Relaxed structures from a DFT study of Ag on Zr's site in ZrO2 (Pca21)

They can include metastable forms and reference structures, such as a clean host or a free molecule. Learned potentials proposed many of the starting structures, and made any amorphous part.

A periodic cell (1 Ag, 128 O and 63 Zr atoms, charge -2, atomic moments summing to 0.9 μB), relaxed in r2SCAN:
192
Lattice="0 10.1442 10.1948 0 10.1442 -10.1948 -10.5722 10.1442 0" pbc="T T T"
O -1.295 10.336 -8.936
O -3.877 15.031 -8.914
O -6.505 15.412 -8.921
O -9.129 20.103 -8.898
O -1.936 13.057 -8.326
O -7.217 18.103 -8.346
Zr -0.158 9.017 -7.703
Zr -2.795 11.317 -7.687
Zr -5.447 14.038 -7.656
Zr -8.093 16.411 -7.647
O -1.397 10.355 -6.386
O -4.07 15.03 -6.368
O -6.712 15.396 -6.37
O -9.318 20.044 -6.353
O -0.699 7.965 -5.829
O -3.329 12.326 -5.807
O -5.98 13.025 -5.825
O -8.615 17.38 -5.791
O -3.351 17.409 -5.833
O -5.989 18.099 -5.818
O -0.694 13.107 -5.657
O -8.507 22.388 -5.595
Zr -2.452 8.974 -5.122
Zr -5.109 11.328 -5.112
Zr -7.764 14.027 -5.093
Zr -2.494 14.032 -5.077
Zr -10.41 16.41 -5.104
Zr -5.122 16.403 -5.103
Zr -7.768 19.103 -5.103
Zr -10.371 21.497 -5.148
O -1.209 5.256 -3.823
O -3.849 9.956 -3.835
O -6.494 10.321 -3.836
O -1.207 10.354 -3.845
O -9.13 15.037 -3.821
O -3.864 15.04 -3.812
O -6.497 15.408 -3.82
O -1.214 15.409 -3.806
O -9.156 20.092 -3.817
O -3.855 20.096 -3.826
O -6.505 20.483 -3.824
O -9.137 25.179 -3.795
O -1.928 7.969 -3.283
O -4.573 12.329 -3.276
O -7.199 13.018 -3.285
O -9.868 17.41 -3.269
O -4.58 17.413 -3.275
O -7.229 18.106 -3.262
O -1.918 18.068 -3.324
O -1.969 13.059 -3.209
O -9.89 22.458 -3.221
O -7.22 23.206 -3.21
Zr -2.792 6.262 -2.564
Zr -5.434 8.969 -2.564
Zr -0.156 8.979 -2.572
Zr -8.112 11.297 -2.551
Zr -2.795 11.325 -2.563
Zr -5.451 14.027 -2.555
Zr -8.095 16.4 -2.556
Zr -2.795 16.411 -2.552
Zr -5.454 19.111 -2.556
Zr -8.1 21.481 -2.573
Zr -0.16 3.858 -2.542
Zr -0.164 14.031 -2.549
O -1.547 20.328 -1.386
O -1.427 5.299 -1.277
O -4.04 9.951 -1.284
O -1.412 10.338 -1.288
O -6.64 10.372 -1.281
O -4.067 15.023 -1.269
O -9.352 15.051 -1.275
O -6.708 15.41 -1.277
O -1.426 15.404 -1.264
O -9.353 20.101 -1.28
O -4.127 20.117 -1.274
O -6.734 20.481 -1.277
O -9.355 25.158 -1.262
O -0.748 2.97 -0.755
O -8.587 12.373 -0.793
O -3.349 7.27 -0.733
O -5.988 7.96 -0.744
O -0.7 7.964 -0.723
O -3.338 12.324 -0.717
O -0.701 13.035 -0.704
O -5.967 13.052 -0.705
O -8.639 17.405 -0.718
O -3.359 17.404 -0.736
O -5.997 18.098 -0.72
O -0.693 18.077 -0.715
O -8.625 22.472 -0.71
O -3.355 22.468 -0.715
O -5.983 23.188 -0.711
O -8.591 27.485 -0.659
Zr -2.46 3.881 -0.003
Zr -5.122 6.26 -0.011
Zr -7.764 8.991 -0.031
Zr -2.471 8.964 -0.018
Zr -5.114 11.328 -0.015
Zr -7.77 14.035 -0.014
Zr -2.479 14.034 -0.009
Zr -10.424 16.39 -0.008
Zr -5.119 16.398 -0.01
Zr -7.771 19.101 -0.014
Zr -2.484 19.121 -0.016
Zr -10.402 21.475 -0.017
Zr -5.139 21.477 -0.008
Zr -7.765 24.184 -0.01
Zr -10.398 26.547 0.01
Ag -10.34 11.474 0.124
O -1.239 5.286 1.275
O -3.854 9.96 1.266
O -6.49 10.326 1.266
O -1.214 10.335 1.258
O -9.172 14.983 1.291
O -3.859 15.03 1.275
O -6.51 15.41 1.278
O -1.216 15.4 1.282
O -9.151 20.094 1.26
O -3.896 20.087 1.265
O -6.517 20.473 1.271
O -9.14 25.161 1.292
O -4.573 7.268 1.811
O -1.937 7.961 1.818
O -4.584 12.334 1.835
O -7.239 13.024 1.826
O -1.938 13.028 1.825
O -9.861 17.391 1.824
O -4.578 17.399 1.825
O -7.226 18.093 1.83
O -1.925 18.097 1.828
O -9.865 22.471 1.82
O -4.577 22.475 1.829
O -7.214 23.17 1.816
O -9.867 27.551 1.849
O -9.874 12.287 2.413
Zr -2.806 6.251 2.535
Zr -5.447 8.963 2.537
Zr -0.16 8.956 2.523
Zr -2.803 11.328 2.535
Zr -5.453 14.035 2.543
Zr -0.156 14.034 2.542
Zr -8.098 16.384 2.546
Zr -2.795 16.407 2.542
Zr -5.448 19.104 2.532
Zr -8.089 21.47 2.526
Zr -0.183 3.895 2.615
Zr -8.084 11.322 2.583
O -1.431 5.271 3.84
O -4.059 9.958 3.817
O -6.685 10.327 3.829
O -1.417 10.325 3.797
O -4.066 15.031 3.82
O -6.703 15.41 3.826
O -1.424 15.408 3.824
O -9.345 20.098 3.789
O -4.049 20.099 3.811
O -6.7 20.48 3.814
O -9.364 25.172 3.832
O -9.337 15.026 3.863
O -8.626 22.485 4.341
O -0.693 7.952 4.35
O -3.34 12.329 4.369
O -5.969 13.042 4.378
O -0.708 13.028 4.355
O -8.629 17.406 4.372
O -3.339 17.409 4.374
O -5.978 18.103 4.368
Zr -2.465 8.957 5.087
Zr -5.114 11.328 5.088
Zr -7.748 14.04 5.13
Zr -2.472 14.032 5.088
Zr -10.405 16.414 5.125
Zr -5.114 16.403 5.088
Zr -7.759 19.108 5.08
Zr -10.402 21.465 5.062
O -1.205 10.341 6.334
O -9.15 20.123 6.307
O -3.848 15.034 6.369
O -6.487 15.407 6.375
O -4.591 12.336 6.914
O -1.938 13.022 6.899
O -9.854 17.411 6.94
O -4.57 17.407 6.917
O -7.21 18.097 6.909
O -9.848 22.487 6.872
Zr -2.796 11.317 7.644
Zr -5.432 14.036 7.647
Zr -0.148 9.004 7.678
Zr -8.089 16.418 7.666
O -9.166 19.916 8.804
O -4.055 15.037 8.92
O -6.695 15.405 8.922

A periodic cell (1 Ag, 128 O and 63 Zr atoms, atomic moments summing to 0.9 μB), relaxed in r2SCAN:
192
Lattice="0 10.1442 10.1948 0 10.1442 -10.1948 -10.5722 10.1442 0" pbc="T T T"
O -1.209 10.398 -8.986
O -3.873 15.032 -8.914
O -6.509 15.419 -8.916
O -7.252 18.139 -8.353
O -1.933 13.07 -8.318
Zr -0.161 8.987 -7.682
Zr -2.81 11.351 -7.663
Zr -5.458 14.044 -7.646
Zr -8.094 16.412 -7.647
O -1.411 10.348 -6.404
O -4.077 15.037 -6.365
O -6.722 15.4 -6.366
O -9.318 20.072 -6.388
O -0.699 7.969 -5.837
O -3.349 12.336 -5.817
O -5.994 13.031 -5.814
O -8.631 17.391 -5.804
O -3.364 17.417 -5.833
O -5.997 18.095 -5.83
O -8.599 22.465 -5.778
O -0.707 13.072 -5.744
Zr -2.469 8.971 -5.12
Zr -5.125 11.33 -5.106
Zr -7.775 14.025 -5.092
Zr -2.494 14.034 -5.081
Zr -10.417 16.407 -5.099
Zr -5.129 16.403 -5.095
Zr -7.767 19.096 -5.102
Zr -10.399 21.481 -5.136
O -1.202 5.251 -3.804
O -3.858 9.956 -3.83
O -6.507 10.329 -3.825
O -1.214 10.341 -3.848
O -9.15 15.022 -3.811
O -3.866 15.035 -3.812
O -6.508 15.398 -3.817
O -1.214 15.398 -3.809
O -9.152 20.103 -3.836
O -3.857 20.094 -3.824
O -6.504 20.477 -3.821
O -9.137 25.184 -3.803
O -1.93 7.951 -3.292
O -4.584 12.33 -3.272
O -9.862 17.406 -3.271
O -4.582 17.408 -3.274
O -7.227 18.098 -3.273
O -1.919 18.067 -3.323
O -9.873 22.471 -3.275
O -7.22 23.177 -3.271
O -7.234 13.02 -3.249
O -1.954 13.037 -3.247
Zr -5.434 8.961 -2.567
Zr -0.163 8.967 -2.572
Zr -8.112 11.275 -2.551
Zr -2.803 11.326 -2.559
Zr -5.459 14.027 -2.552
Zr -0.162 14.025 -2.552
Zr -8.093 16.4 -2.555
Zr -2.799 16.407 -2.557
Zr -5.453 19.108 -2.555
Zr -8.096 21.474 -2.563
Zr -0.139 3.853 -2.548
Zr -2.787 6.246 -2.546
O -1.53 20.348 -1.376
O -1.418 5.193 -1.255
O -4.05 9.946 -1.278
O -1.422 10.325 -1.288
O -6.659 10.352 -1.278
O -9.339 15.022 -1.264
O -4.077 15.021 -1.264
O -6.706 15.415 -1.27
O -1.431 15.4 -1.266
O -9.361 20.096 -1.282
O -4.118 20.113 -1.272
O -6.733 20.476 -1.273
O -9.358 25.16 -1.267
O -3.344 7.249 -0.724
O -0.72 7.931 -0.747
O -5.991 7.953 -0.741
O -8.649 12.299 -0.661
O -3.364 12.336 -0.728
O -6.035 13.022 -0.719
O -0.716 13.025 -0.721
O -8.641 17.397 -0.719
O -3.357 17.411 -0.742
O -6.001 18.099 -0.724
O -0.703 18.077 -0.722
O -8.638 22.48 -0.73
O -3.342 22.467 -0.714
O -5.995 23.175 -0.727
O -8.604 27.5 -0.683
O -0.671 2.885 -0.646
Zr -2.488 3.86 0.029
Zr -5.125 6.246 -0.018
Zr -7.754 8.964 -0.05
Zr -2.479 8.96 -0.014
Zr -5.115 11.323 -0.014
Zr -2.485 14.037 -0.005
Zr -7.759 14.067 0.009
Zr -10.414 16.393 -0.008
Zr -5.118 16.407 -0.013
Zr -7.771 19.102 -0.01
Zr -2.484 19.12 -0.039
Zr -10.408 21.475 -0.015
Zr -5.136 21.476 -0.009
Zr -7.772 24.181 -0.006
Zr -10.405 26.543 -0.005
Ag -10.293 11.456 0.206
O -9.164 10.031 1.239
O -1.243 5.304 1.291
O -3.861 9.963 1.268
O -6.499 10.331 1.273
O -1.218 10.335 1.258
O -9.174 15.005 1.3
O -3.859 15.042 1.281
O -6.516 15.408 1.275
O -1.219 15.421 1.285
O -9.146 20.105 1.263
O -3.85 20.114 1.271
O -6.5 20.474 1.274
O -9.147 25.175 1.289
O -4.592 7.266 1.81
O -1.946 7.97 1.823
O -4.584 12.343 1.822
O -7.228 13.039 1.833
O -1.937 13.035 1.824
O -9.864 17.404 1.815
O -4.57 17.414 1.815
O -7.221 18.102 1.831
O -1.933 18.153 1.831
O -9.865 22.482 1.818
O -4.575 22.494 1.822
O -7.217 23.173 1.816
O -9.864 27.574 1.824
O -9.868 12.31 2.218
Zr -2.822 6.274 2.543
Zr -5.442 8.962 2.542
Zr -0.164 8.966 2.528
Zr -2.806 11.333 2.537
Zr -0.16 14.038 2.547
Zr -2.796 16.42 2.543
Zr -5.438 19.112 2.539
Zr -8.091 21.475 2.533
Zr -0.206 3.976 2.604
Zr -8.018 11.326 2.575
Zr -5.439 14.042 2.551
Zr -8.099 16.413 2.554
O -1.44 5.283 3.845
O -4.064 9.966 3.82
O -6.687 10.331 3.839
O -1.42 10.337 3.803
O -4.063 15.042 3.826
O -6.708 15.416 3.826
O -1.43 15.412 3.834
O -9.35 20.103 3.799
O -4.06 20.112 3.816
O -6.705 20.483 3.818
O -9.364 25.18 3.832
O -9.358 15.055 3.859
O -0.702 7.96 4.351
O -3.345 12.34 4.371
O -5.992 13.031 4.368
O -0.703 13.034 4.374
O -8.634 17.415 4.375
O -3.346 17.418 4.363
O -5.981 18.106 4.37
O -8.635 22.482 4.357
Zr -2.47 8.963 5.087
Zr -5.111 11.333 5.1
Zr -2.47 14.033 5.102
Zr -7.756 14.061 5.111
Zr -10.414 16.435 5.137
Zr -5.112 16.41 5.096
Zr -7.759 19.112 5.081
Zr -10.408 21.465 5.072
O -1.211 10.335 6.339
O -9.149 20.112 6.326
O -3.845 15.034 6.377
O -6.491 15.405 6.374
O -4.58 12.338 6.915
O -1.921 13.022 6.934
O -9.856 17.414 6.944
O -4.561 17.4 6.925
O -7.209 18.098 6.913
O -9.853 22.463 6.919
Zr -2.794 11.312 7.64
Zr -5.439 14.031 7.643
Zr -0.162 8.999 7.671
Zr -8.088 16.412 7.657
O -9.212 19.955 8.834
O -4.064 15.023 8.925
O -6.705 15.398 8.921

A periodic cell (64 O and 32 Zr atoms), relaxed in HSE06:
96
Lattice="10.5722 0 0 5.2861 -10.1442 0 5.2861 0 -10.1948" pbc="T T T"
Zr 10.736 -8.957 -10.187
Zr 16.022 -8.957 -10.187
Zr 13.38 -6.26 -10.187
Zr 18.666 -6.26 -10.186
Zr 10.736 -3.885 -10.187
Zr 16.022 -3.885 -10.187
Zr 8.094 -1.188 -10.186
Zr 13.38 -1.188 -10.186
O 14.656 -9.975 -8.914
O 19.942 -9.974 -8.914
O 12.013 -5.242 -8.915
O 17.299 -5.242 -8.915
O 9.37 -4.902 -8.914
O 14.656 -4.902 -8.914
O 6.727 -0.17 -8.915
O 12.013 -0.17 -8.915
O 11.29 -7.94 -8.379
O 16.576 -7.94 -8.379
O 8.647 -7.277 -8.379
O 13.934 -7.277 -8.379
O 6.004 -2.868 -8.379
O 11.29 -2.868 -8.379
O 8.647 -2.205 -8.379
O 13.934 -2.205 -8.379
Zr 13.05 -8.957 -7.638
Zr 18.336 -8.957 -7.638
Zr 10.408 -6.259 -7.638
Zr 15.695 -6.259 -7.638
Zr 7.764 -3.885 -7.638
Zr 13.05 -3.885 -7.638
Zr 5.122 -1.187 -7.638
Zr 10.408 -1.187 -7.638
O 9.131 -9.974 -6.366
O 14.417 -9.974 -6.366
O 6.488 -5.242 -6.366
O 11.774 -5.242 -6.366
O 9.131 -4.902 -6.366
O 14.417 -4.902 -6.366
O 6.488 -0.17 -6.366
O 11.774 -0.17 -6.366
O 7.211 -7.94 -5.83
O 12.497 -7.94 -5.83
O 9.854 -7.276 -5.831
O 15.141 -7.276 -5.831
O 7.211 -2.868 -5.83
O 12.497 -2.868 -5.83
O 4.568 -2.204 -5.831
O 9.855 -2.204 -5.831
Zr 10.736 -8.957 -5.089
Zr 16.022 -8.957 -5.089
Zr 8.094 -6.26 -5.089
Zr 13.38 -6.26 -5.089
Zr 5.45 -3.885 -5.089
Zr 10.736 -3.885 -5.089
Zr 8.094 -1.188 -5.089
Zr 13.38 -1.188 -5.089
O 9.37 -9.975 -3.817
O 14.656 -9.975 -3.817
O 6.727 -5.242 -3.818
O 12.013 -5.242 -3.818
O 9.37 -4.902 -3.817
O 14.656 -4.902 -3.817
O 6.727 -0.17 -3.818
O 12.013 -0.17 -3.818
O 6.004 -7.94 -3.282
O 11.29 -7.94 -3.282
O 8.648 -7.277 -3.282
O 13.934 -7.277 -3.282
O 6.004 -2.868 -3.282
O 11.29 -2.868 -3.282
O 3.361 -2.205 -3.282
O 8.647 -2.205 -3.282
Zr 7.764 -8.957 -2.541
Zr 13.05 -8.957 -2.541
Zr 5.122 -6.259 -2.541
Zr 10.409 -6.259 -2.541
Zr 7.764 -3.885 -2.541
Zr 13.05 -3.885 -2.541
Zr 5.122 -1.187 -2.541
Zr 10.409 -1.187 -2.541
O 9.131 -9.974 -1.268
O 14.417 -9.974 -1.268
O 6.488 -5.242 -1.268
O 11.775 -5.243 -1.268
O 3.845 -4.902 -1.268
O 9.131 -4.902 -1.268
O 1.202 -0.17 -1.268
O 6.488 -0.17 -1.268
O 7.211 -7.941 -0.732
O 12.497 -7.94 -0.732
O 4.568 -7.276 -0.734
O 9.855 -7.276 -0.734
O 1.925 -2.868 -0.732
O 7.211 -2.868 -0.732
O 4.568 -2.204 -0.734
O 9.855 -2.204 -0.734

A periodic cell (1 Ag, 64 O and 31 Zr atoms, charge +1), relaxed in HSE06:
96
Lattice="10.5722 0 0 5.2861 -10.1442 0 5.2861 0 -10.1948" pbc="T T T"
Zr 16.007 -8.945 -10.182
Zr 10.737 -3.906 -10.192
Zr 18.645 -6.303 -10.135
Zr 13.399 -6.181 -10.147
Ag 10.982 -8.888 -9.974
O 20.047 -9.928 -9.021
O 14.685 -9.968 -8.914
O 11.995 -5.233 -8.879
O 17.293 -5.234 -8.903
O 14.641 -4.87 -8.902
O 9.353 -4.85 -8.885
O 6.76 -0.103 -8.924
O 12.059 -0.128 -8.909
O 16.58 -7.904 -8.391
O 13.934 -7.248 -8.367
O 6.015 -2.831 -8.409
O 11.301 -2.837 -8.418
O 8.626 -2.16 -8.382
O 13.934 -2.145 -8.36
O 11.268 -7.927 -8.255
O 8.641 -7.228 -8.336
Zr 13.137 -8.923 -7.581
Zr 18.338 -8.912 -7.629
Zr 10.367 -6.162 -7.583
Zr 15.697 -6.238 -7.616
Zr 7.749 -3.863 -7.631
Zr 13.041 -3.844 -7.609
Zr 5.12 -1.186 -7.64
Zr 10.435 -1.179 -7.637
O 9.137 -9.958 -6.408
O 14.439 -9.963 -6.366
O 6.513 -0.165 -6.391
O 11.778 -0.156 -6.355
O 6.472 -5.23 -6.35
O 11.755 -5.197 -6.335
O 9.107 -4.889 -6.346
O 14.402 -4.885 -6.344
O 12.486 -7.911 -5.852
O 9.846 -2.205 -5.87
O 7.2 -7.933 -5.832
O 9.838 -7.261 -5.812
O 15.125 -7.286 -5.841
O 7.191 -2.86 -5.843
O 12.478 -2.835 -5.842
O 4.561 -2.19 -5.84
Zr 16.015 -8.958 -5.079
Zr 10.73 -8.95 -5.11
Zr 8.079 -6.263 -5.069
Zr 13.381 -6.241 -5.062
Zr 5.435 -3.872 -5.072
Zr 8.088 -1.19 -5.102
Zr 13.376 -1.173 -5.098
Zr 10.722 -3.848 -5.04
O 14.644 -9.977 -3.852
O 9.349 -9.96 -3.835
O 6.713 -5.252 -3.799
O 12.021 -5.241 -3.8
O 9.367 -4.927 -3.805
O 14.661 -4.911 -3.791
O 6.704 -0.185 -3.828
O 12.004 -0.193 -3.789
O 8.657 -2.257 -3.356
O 6.015 -7.945 -3.285
O 11.268 -7.935 -3.314
O 8.614 -7.28 -3.251
O 13.949 -7.291 -3.278
O 6.003 -2.871 -3.284
O 11.29 -2.877 -3.263
O 3.357 -2.222 -3.31
Zr 7.749 -8.977 -2.555
Zr 5.102 -1.192 -2.562
Zr 13.031 -8.972 -2.55
Zr 5.142 -6.292 -2.535
Zr 10.407 -6.272 -2.538
Zr 7.763 -3.89 -2.547
Zr 13.053 -3.9 -2.533
Zr 10.341 -1.178 -2.524
O 8.93 -0.017 -1.41
O 9.07 -10.012 -1.279
O 11.764 -5.25 -1.258
O 9.138 -4.888 -1.258
O 6.381 -0.162 -1.257
O 6.508 -5.278 -1.247
O 3.849 -5.018 -1.234
O 1.099 -0.094 -1.248
O 1.915 -2.857 -0.757
O 7.188 -2.878 -0.757
O 4.535 -2.259 -0.764
O 12.485 -7.934 -0.745
O 4.649 -7.383 -0.659
O 9.795 -7.289 -0.743
O 9.832 -2.24 -0.745
O 7.255 -7.983 -0.619
Zr 10.735 -3.881 -0.009
Zr 2.831 -1.224 -0.003
Zr 8.061 -1.195 -0.022

A periodic cell (1 Ag, 64 O and 31 Zr atoms, net moment 1 μB), relaxed in HSE06:
96
Lattice="10.5722 0 0 5.2861 -10.1442 0 5.2861 0 -10.1948" pbc="T T T"
Zr 18.639 -6.283 -10.152
Zr 13.376 -6.224 -10.168
Ag 10.842 -8.81 -9.973
O 19.946 -9.874 -8.991
O 6.694 -0.061 -8.969
O 14.658 -9.97 -8.927
O 11.967 -5.262 -8.884
O 17.269 -5.239 -8.894
O 14.618 -4.878 -8.903
O 9.325 -4.826 -8.895
O 12.017 -0.153 -8.938
O 16.572 -7.916 -8.39
O 13.917 -7.267 -8.377
O 11.283 -2.863 -8.408
O 5.992 -2.829 -8.392
O 8.603 -2.146 -8.361
O 13.921 -2.14 -8.367
O 8.644 -7.216 -8.328
O 11.284 -7.954 -7.931
Zr 18.327 -8.927 -7.662
Zr 10.418 -1.188 -7.658
Zr 5.115 -1.139 -7.68
Zr 13.135 -8.972 -7.613
Zr 15.683 -6.243 -7.624
Zr 10.333 -6.125 -7.563
Zr 13.038 -3.851 -7.628
Zr 7.732 -3.844 -7.638
O 14.451 -9.97 -6.372
O 9.149 -9.942 -6.408
O 14.395 -4.882 -6.351
O 6.528 -0.196 -6.392
O 11.788 -0.161 -6.404
O 6.458 -5.23 -6.349
O 11.757 -5.198 -6.328
O 9.1 -4.876 -6.343
O 4.575 -2.182 -5.858
O 9.863 -2.203 -5.86
O 7.209 -7.932 -5.841
O 12.523 -7.944 -5.807
O 15.131 -7.274 -5.838
O 7.203 -2.875 -5.822
O 12.491 -2.843 -5.842
O 9.845 -7.224 -5.748
Zr 16.028 -8.965 -5.107
Zr 10.743 -8.945 -5.126
Zr 13.386 -6.238 -5.059
Zr 5.434 -3.866 -5.079
Zr 8.103 -1.201 -5.094
Zr 13.392 -1.172 -5.123
Zr 8.07 -6.271 -5.05
Zr 10.729 -3.846 -5.031
O 14.657 -9.973 -3.856
O 12.007 -0.158 -3.882
O 9.358 -9.967 -3.846
O 6.715 -5.248 -3.793
O 12.025 -5.239 -3.794
O 9.371 -4.919 -3.8
O 14.667 -4.913 -3.795
O 6.717 -0.182 -3.838
O 6.002 -7.96 -3.281
O 11.269 -7.951 -3.296
O 13.941 -7.283 -3.267
O 6.005 -2.867 -3.283
O 11.299 -2.874 -3.255
O 8.663 -2.252 -3.342
O 3.36 -2.216 -3.314
O 8.604 -7.281 -3.227
Zr 13.051 -8.982 -2.556
Zr 5.117 -1.178 -2.572
Zr 7.731 -9.024 -2.542
Zr 5.137 -6.298 -2.525
Zr 10.391 -6.286 -2.538
Zr 7.77 -3.884 -2.544
Zr 13.058 -3.889 -2.518
Zr 10.407 -1.154 -2.511
O 14.29 -10.126 -1.398
O 1.363 -0.364 -1.383
O 9.162 -9.951 -1.279
O 11.758 -5.276 -1.258
O 9.126 -4.894 -1.256
O 6.443 -0.177 -1.28
O 6.495 -5.264 -1.249
O 3.849 -4.977 -1.249
O 4.541 -2.229 -0.771
O 7.156 -7.977 -0.651
O 12.488 -7.948 -0.735
O 9.804 -7.278 -0.722
O 1.955 -2.944 -0.689
O 7.194 -2.874 -0.748
O 9.855 -2.228 -0.731
O 4.582 -7.299 -0.646
Zr 2.802 -1.186 -0.051
Zr 10.729 -8.96 -0.011
Zr 5.44 -3.893 -0.008
Zr 10.734 -3.892 -0.004
Zr 8.079 -1.178 -0.034

A periodic cell (1 Ag, 64 O and 31 Zr atoms, charge -1), relaxed in HSE06:
96
Lattice="10.5722 0 0 5.2861 -10.1442 0 5.2861 0 -10.1948" pbc="T T T"
Zr 18.669 -6.288 -10.163
Zr 13.379 -6.236 -10.183
Ag 10.839 -8.818 -10.024
O 14.646 -9.974 -8.952
O 19.931 -9.891 -9.018
O 12.007 -0.171 -8.955
O 6.685 -0.064 -8.992
O 11.993 -5.27 -8.893
O 17.284 -5.251 -8.901
O 9.343 -4.853 -8.912
O 14.638 -4.882 -8.914
O 16.57 -7.935 -8.385
O 13.919 -7.256 -8.371
O 11.292 -2.873 -8.404
O 6.007 -2.839 -8.394
O 8.616 -2.164 -8.373
O 13.933 -2.155 -8.376
O 8.647 -7.231 -8.326
O 11.305 -7.942 -7.776
Zr 18.339 -8.945 -7.69
Zr 10.408 -1.181 -7.681
Zr 5.126 -1.131 -7.714
Zr 13.071 -8.926 -7.595
Zr 10.386 -6.222 -7.556
Zr 15.699 -6.247 -7.635
Zr 7.766 -3.872 -7.646
Zr 13.051 -3.868 -7.637
O 14.466 -9.97 -6.397
O 9.172 -9.94 -6.43
O 6.483 -5.237 -6.361
O 14.423 -4.882 -6.364
O 6.547 -0.229 -6.402
O 11.807 -0.174 -6.427
O 11.796 -5.232 -6.326
O 9.122 -4.888 -6.344
O 4.591 -2.184 -5.869
O 9.879 -2.207 -5.866
O 7.24 -7.947 -5.847
O 15.173 -7.258 -5.837
O 7.228 -2.89 -5.822
O 12.507 -2.859 -5.844
O 9.871 -7.198 -5.662
O 12.64 -8.038 -5.601
Zr 10.784 -8.935 -5.152
Zr 16.04 -8.974 -5.135
Zr 8.08 -6.269 -5.054
Zr 5.453 -3.866 -5.097
Zr 10.742 -3.868 -5.055
Zr 8.117 -1.195 -5.116
Zr 13.412 -1.173 -5.145
Zr 13.414 -6.252 -5.047
O 9.369 -9.965 -3.87
O 14.667 -9.971 -3.875
O 12.014 -0.163 -3.911
O 12.032 -5.25 -3.796
O 6.727 -5.246 -3.799
O 9.378 -4.911 -3.801
O 14.682 -4.915 -3.807
O 6.718 -0.204 -3.843
O 6.005 -7.967 -3.303
O 6.008 -2.872 -3.29
O 11.305 -2.886 -3.265
O 3.368 -2.216 -3.327
O 8.668 -2.25 -3.348
O 11.256 -7.976 -3.246
O 8.598 -7.264 -3.202
O 13.951 -7.261 -3.221
Zr 7.737 -9.025 -2.563
Zr 13.054 -8.981 -2.579
Zr 7.777 -3.88 -2.552
Zr 5.127 -1.173 -2.588
Zr 5.15 -6.302 -2.525
Zr 10.398 -6.288 -2.542
Zr 13.065 -3.889 -2.527
Zr 10.416 -1.162 -2.531
O 14.294 -10.138 -1.428
O 1.398 -0.397 -1.419
O 9.18 -9.944 -1.301
O 6.503 -5.261 -1.252
O 11.775 -5.283 -1.261
O 3.862 -4.961 -1.263
O 9.134 -4.896 -1.26
O 6.454 -0.184 -1.293
O 7.209 -2.881 -0.75
O 4.553 -2.225 -0.774
O 7.169 -7.98 -0.689
O 12.509 -7.968 -0.72
O 4.592 -7.29 -0.666
O 9.826 -7.267 -0.707
O 1.972 -2.955 -0.691
O 9.873 -2.229 -0.737
Zr 2.814 -1.175 -0.06
Zr 10.734 -8.966 -0.022
Zr 5.44 -3.901 0
Zr 10.753 -3.894 -0.006
Zr 8.089 -1.179 -0.049

A periodic cell (1 Ag, 64 O and 31 Zr atoms, charge -2, net moment 1 μB), relaxed in HSE06:
96
Lattice="10.5722 0 0 5.2861 -10.1442 0 5.2861 0 -10.1948" pbc="T T T"
Zr 16.037 -3.897 -10.19
Ag 10.802 -8.818 -10.074
O 14.645 -9.978 -8.947
O 19.857 -9.976 -8.94
O 11.989 -5.288 -8.906
O 17.281 -5.259 -8.904
O 9.343 -4.868 -8.923
O 14.644 -4.897 -8.913
O 6.729 -0.174 -8.904
O 11.976 -0.195 -8.949
O 16.571 -7.955 -8.375
O 13.914 -7.282 -8.388
O 6.001 -2.868 -8.375
O 11.292 -2.89 -8.388
O 8.642 -2.197 -8.368
O 13.936 -2.214 -8.373
O 8.65 -7.248 -8.345
O 11.291 -7.972 -7.81
Zr 18.351 -8.975 -7.699
Zr 7.761 -3.884 -7.653
Zr 10.403 -1.192 -7.68
Zr 5.125 -1.136 -7.703
Zr 13.052 -8.965 -7.613
Zr 15.696 -6.261 -7.649
Zr 10.386 -6.243 -7.576
Zr 13.053 -3.894 -7.644
O 14.459 -9.981 -6.394
O 9.172 -9.944 -6.396
O 6.483 -5.249 -6.366
O 9.127 -4.894 -6.357
O 14.426 -4.894 -6.37
O 6.533 -0.231 -6.358
O 11.811 -0.186 -6.422
O 11.793 -5.248 -6.335
O 9.881 -2.206 -5.851
O 7.247 -7.952 -5.848
O 15.17 -7.265 -5.846
O 7.234 -2.893 -5.82
O 12.515 -2.871 -5.832
O 4.588 -2.192 -5.848
O 9.876 -7.201 -5.681
O 12.628 -8.036 -5.614
Zr 16.05 -8.972 -5.137
Zr 10.781 -8.936 -5.138
Zr 8.085 -6.271 -5.063
Zr 13.41 -6.259 -5.059
Zr 5.457 -3.873 -5.098
Zr 10.746 -3.873 -5.067
Zr 8.113 -1.194 -5.104
Zr 13.411 -1.175 -5.127
O 9.379 -9.965 -3.854
O 14.672 -9.962 -3.866
O 12.013 -0.155 -3.9
O 6.743 -5.227 -3.812
O 12.028 -5.245 -3.804
O 9.382 -4.896 -3.809
O 14.676 -4.907 -3.82
O 6.728 -0.196 -3.821
O 6.007 -7.939 -3.33
O 6.002 -2.862 -3.288
O 11.294 -2.874 -3.27
O 3.362 -2.199 -3.306
O 8.661 -2.233 -3.333
O 11.263 -7.968 -3.242
O 8.625 -7.257 -3.235
O 13.937 -7.256 -3.241
Zr 7.739 -8.989 -2.55
Zr 13.057 -8.975 -2.564
Zr 5.128 -1.164 -2.568
Zr 5.131 -6.289 -2.515
Zr 10.406 -6.276 -2.548
Zr 7.774 -3.874 -2.549
Zr 13.056 -3.873 -2.533
Zr 10.421 -1.152 -2.521
O 14.297 -10.132 -1.411
O 1.389 -0.372 -1.405
O 9.178 -9.928 -1.29
O 11.786 -5.268 -1.27
O 6.496 -5.229 -1.266
O 3.857 -4.864 -1.278
O 9.137 -4.892 -1.271
O 6.457 -0.173 -1.283
O 7.251 -7.906 -0.792
O 12.518 -7.973 -0.713
O 4.54 -7.178 -0.743
O 9.88 -7.242 -0.707
O 1.957 -2.934 -0.687
O 7.208 -2.874 -0.743
O 4.564 -2.193 -0.749
O 9.875 -2.228 -0.729
Zr 10.731 -8.961 -0.018
Zr 8.091 -6.254 -0.012
Zr 13.403 -6.269 -0.001
Zr 5.434 -3.887 -0.006
Zr 2.794 -1.157 -0.037
Zr 8.094 -1.177 -0.021
